Relaxed structures: GeO2

One point defect at a time was put into GeO2: O interstitial; H interstitial. The perfect cell has 24 atoms. Its lattice was held, and the atoms relaxed.

A neutral O interstitial in GeO2 (P41212), 24-atom cell, relaxed in PBE (GPAW):
25
Lattice="-5.0784 5.0784 0 -5.0784 -5.0784 0 5.0784 0 7.3131" pbc="T T T"
O -3.825 -1.741 0.144
Ge -3.316 1.701 0.058
O -3.569 3.399 0.493
O -3.955 -4.226 1.5
O -3.898 0.766 1.464
Ge -4.279 -0.967 1.67
Ge -4.186 4.217 1.94
O -6.009 -1.105 2.093
O -0.858 -1.092 2.235
O -3.516 -1.755 3.066
Ge -1.813 -1.825 3.545
O -3.377 3.758 3.455
Ge -1.63 3.463 3.654
O -1.274 -3.49 3.891
O -1.361 1.728 4.001
O -1.998 -1.008 5.148
O -1.108 4.208 5.185
O -0.581 -0.663 5.448
Ge -0.852 -4.209 5.472
Ge -0.753 1.135 5.566
O -4.185 1.053 5.757
O 0.967 1.522 5.793
O 3.48 1.379 7.012
O -1.677 1.51 7.043
Ge -3.446 1.602 7.275

A neutral H interstitial in GeO2 (P41212), 24-atom cell, relaxed in PBE (GPAW):
25
Lattice="-5.0784 5.0784 0 -5.0784 -5.0784 0 5.0784 0 7.3131" pbc="T T T"
O -3.812 -1.675 0.22
O -3.68 3.43 0.291
O -3.935 -4.186 1.532
O -3.766 0.844 1.502
Ge -4.199 -0.877 1.779
Ge -4.178 4.222 1.816
O -5.953 -1.062 2.117
O -0.862 -1.061 2.1
O -3.418 -1.491 3.279
O -3.416 3.697 3.342
Ge -1.67 -1.751 3.522
Ge -1.663 3.456 3.623
O -1.231 -3.449 3.851
O -1.388 1.701 3.944
O -1.237 -0.805 5.159
O -1.198 4.202 5.196
Ge -0.831 -4.221 5.424
Ge -0.883 1.06 5.525
O -4.167 1.061 5.781
O 0.878 1.149 5.792
H -1.334 -1.383 5.964
O -1.635 -3.364 6.792
O -1.687 1.432 7.071
Ge 1.62 -3.416 7.309
Ge 1.703 1.692 7.293
